Computed properties of HfCrN2 (Imm2)

HfCrN2 was built from HfMoN2 (Imm2; itself made from MoN by substitution) by replacing Mo by Cr.

Method
Structure relaxed by PBE in the program VASP. Relaxed separately: the machine-learned potential PET-OMat-S.

Computing times, on virtual CPUs of a shared server
Method | k-points | One run
PBE (VASP) | 13×13×13 | 3.3 min on 12 CPUs
PET-OMat-S | n/a | under 1 s on 1 CPU
One run is the wall time to compute the 8-atom cell from scratch, at fixed geometry with those k-points, plus any analysis of its bands, orbitals and charges, which differs between methods.

Bulk HfCrN2 was computed with parallel spins. At its relaxed geometry under PBE, one antiparallel start ends about 25 meV per magnetic atom higher, and no other order was tried.

Properties
Property | PBE | PET-OMat-S
Formation energy (eV/atom) | −0.942 | −1.004
Spin moment per atom (μB) | 0.50 | n/a
Volume per atom (Å³) | 10.58 | 10.54
Bulk modulus (GPa) | n/a | 233

It has no band gap in PBE, and the states at the Fermi level are mainly Cr d.

Stability
At 0 K, PET-OMat-S finds no imaginary vibration in a supercell of 32 atoms.

Structure
data_HfCrN2
_symmetry_space_group_name_H-M 'Imm2'
_symmetry_Int_Tables_number 44
_cell_length_a 3.082
_cell_length_b 10.707
_cell_length_c 5.131
_cell_angle_alpha 90
_cell_angle_beta 90
_cell_angle_gamma 90
loop_
_atom_site_label
_atom_site_fract_x
_atom_site_fract_y
_atom_site_fract_z
N1 0 0.2437 0.6525
N2 0 0.5 0.328
N3 0 0 0.346
Cr1 0 0.3803 0.0062
Hf1 0 0.132 0.0043